Relaxed structures: WMo2N3

A uniaxial stress strained WMo2N3 along [0001]. Positive strain is tensile. The atoms and the rest of the lattice relaxed, so that the only stress is the imposed one.

WMo2N3 (P-6m2), -1% uniaxial strain along [0001], relaxed in PBEsol (Quantum ESPRESSO):
{"group": "P-6m2", "cell": {"a": 2.834, "c": 16.873}, "sites": [["Mo", "2g", 0, 0, 0.0827], ["Mo", "2g", 0, 0, 0.2481], ["N", "1c", "1/3", "2/3", 0], ["N", "1f", "2/3", "1/3", 0.5], ["N", "2h", "1/3", "2/3", 0.3326], ["N", "2i", "2/3", "1/3", 0.1658], ["W", "2g", 0, 0, 0.4154]]}

WMo2N3 (P-6m2), -2% uniaxial strain along [0001], relaxed in PBEsol (Quantum ESPRESSO):
{"group": "P-6m2", "cell": {"a": 2.842, "c": 16.703}, "sites": [["Mo", "2g", 0, 0, 0.0827], ["Mo", "2g", 0, 0, 0.2481], ["N", "1c", "1/3", "2/3", 0], ["N", "1f", "2/3", "1/3", 0.5], ["N", "2h", "1/3", "2/3", 0.3326], ["N", "2i", "2/3", "1/3", 0.1659], ["W", "2g", 0, 0, 0.4154]]}

WMo2N3 (P-6m2), -3% uniaxial strain along [0001], relaxed in PBEsol (Quantum ESPRESSO):
{"group": "P-6m2", "cell": {"a": 2.852, "c": 16.533}, "sites": [["Mo", "2g", 0, 0, 0.0827], ["Mo", "2g", 0, 0, 0.2481], ["N", "1c", "1/3", "2/3", 0], ["N", "1f", "2/3", "1/3", 0.5], ["N", "2h", "1/3", "2/3", 0.3326], ["N", "2i", "2/3", "1/3", 0.1658], ["W", "2g", 0, 0, 0.4154]]}

WMo2N3 (P-6m2), -3% uniaxial strain along [0001], other dimensions held, relaxed in PBEsol (Quantum ESPRESSO):
{"group": "P-6m2", "cell": {"a": 2.826, "c": 16.533}, "sites": [["Mo", "2g", 0, 0, 0.0827], ["Mo", "2g", 0, 0, 0.2481], ["N", "1c", "1/3", "2/3", 0], ["N", "1f", "2/3", "1/3", 0.5], ["N", "2h", "1/3", "2/3", 0.3324], ["N", "2i", "2/3", "1/3", 0.1658], ["W", "2g", 0, 0, 0.4154]]}
